Relaxed structures: HfZrO4

In HfZrO4, a fraction x of the Hf atoms was replaced by Ti. Every composition used one cell of 12 atoms with 2 of these sites, and the atoms and the lattice relaxed.

HfTiZr2O8 (C222), relaxed in PBE (VASP):
{"group": "C222", "cell": {"a": 5.601, "b": 10.506, "c": 5.607}, "sites": [["Hf", "2b", 0, 0.5, 0], ["O", "4g", 0, 0.3008, 0], ["O", "4h", 0, 0.1942, 0.5], ["O", "8l", 0.2439, 0.042, 0.7422], ["Ti", "2d", 0, 0, 0.5], ["Zr", "4k", 0.25, 0.25, 0.7454]]}
